Relaxed structures: Se

The crystal structure of Se was changed from P3121 to P3221, Pmc21 or R-3m. The composition was held, and the atoms and the lattice relaxed within each structure's symmetry.

Se (Pbam), relaxed in PBE+D3(BJ) (VASP):
{"group": "Pbam", "cell": {"a": 4.01, "b": 7.936, "c": 2.784}, "sites": [["Se", "4h", 0.2112, 0.8776, 0.5]]}
